Triclinic Tl2In2Br5Cl from first principles

Tl2In2Br5Cl was modelled from TlInCl3 (R3) by replacing 83.3% of the Cl by Br in an ordered pattern.

We optimised the atoms and lattice with plane-wave PBEsol in our DFT code. We then ran G0W0@r2SCAN (VASP) on the result.

Computing times, on virtual CPUs of a shared AMD EPYC server
Method | k-points | One run
PBEsol (our DFT code) | 4×4×4 | 79 s on 1 CPU
r2SCAN (our DFT code) | 4×4×4 | 64 s on 1 CPU
HSE06 (VASP) | 2×2×2 | not given
G0W0@r2SCAN (VASP) | 2×2×2 | not given
evGW0@PBEsol (VASP) | 2×2×2 | not given
One run is the wall time to compute the 10-atom cell from scratch, at fixed geometry with those k-points, plus any analysis of its bands, orbitals and charges, which differs between methods.

The G0W0@r2SCAN gap is rough, as its basis and k-mesh aren't fully converged. Spin-orbit coupling is left out of the properties listed below, though the crystal holds Tl. The formation energy's elemental references include the Br2 molecule.

data_Tl2In2Br5Cl
_symmetry_space_group_name_H-M 'P1'
_symmetry_Int_Tables_number 1
_cell_length_a 7.719
_cell_length_b 7.806
_cell_length_c 7.904
_cell_angle_alpha 91.32
_cell_angle_beta 118.28
_cell_angle_gamma 119.15
loop_
_atom_site_label
_atom_site_fract_x
_atom_site_fract_y
_atom_site_fract_z
Br1 0.6732 0.5281 0.6527
Br2 0.5042 0.9731 0.6556
Br3 0.128 0.1616 0.6711
Cl1 0.7081 0.6138 0.132
Br4 0.0545 0.432 0.1244
Br5 0.5127 0.0866 0.1376
In1 0.5854 0.7863 0.3605
In2 0.5894 0.2983 0.8861
Tl1 0.9837 0.987 0.9946
Tl2 0.0097 0.5076 0.5087

Method | Band gap (eV) | Formation energy (eV/atom) | Volume per atom (Å³) | Mean static permittivity
PBEsol | 1.18 | −0.912 | 34.58 | 14.8
G0W0@r2SCAN | 2.58 | n/a | n/a | n/a

In PBEsol the gap is indirect; the valence edge is mainly Br p and In s; the conduction edge is mainly In s and Br p. The self-consistent evGW0@PBEsol in the program VASP gives a band gap of 2.49 eV. TM in the program VASP has no result, as its relaxation didn't settle in 14 steps.

At 0 K, PBEsol finds no imaginary vibration at the zone centre, though the machine-learned potential PET-OMAD-S finds a vibration that is very soft or unstable.